Relaxed structures: W2MoCrN4

One point defect at a time was put into W2MoCrN4: Mo vacancy; W vacancy; Cr-on-W antisite. The perfect cell has 32 atoms. Its lattice was held, and the atoms relaxed.

A neutral W vacancy in W2MoCrN4 (P-3m1), 32-atom cell, spin-polarized, relaxed in r2SCAN (doubtful):
{"group": "P3m1", "cell": {"a": 5.668, "c": 11.087}, "sites": [["Cr", "1a", 0, 0, 0.0326], ["Cr", "3d", 0.5018, 0.0035, 0.0032], ["Mo", "1a", 0, 0, 0.4826], ["Mo", "3d", 0.5013, 0.0025, 0.4969], ["N", "1b", "1/3", "2/3", 0.1223], ["N", "1b", "1/3", "2/3", 0.363], ["N", "1c", "2/3", "1/3", 0.6371], ["N", "1c", "2/3", "1/3", 0.8796], ["N", "3d", 0.1668, 0.3336, 0.6373], ["N", "3d", 0.167, 0.334, 0.8787], ["N", "3d", 0.3327, 0.1663, 0.3656], ["N", "3d", 0.3485, 0.1742, 0.1117], ["W", "1a", 0, 0, 0.7584], ["W", "3d", 0.0019, 0.501, 0.7574], ["W", "3d", 0.5008, 0.0017, 0.2438]]}
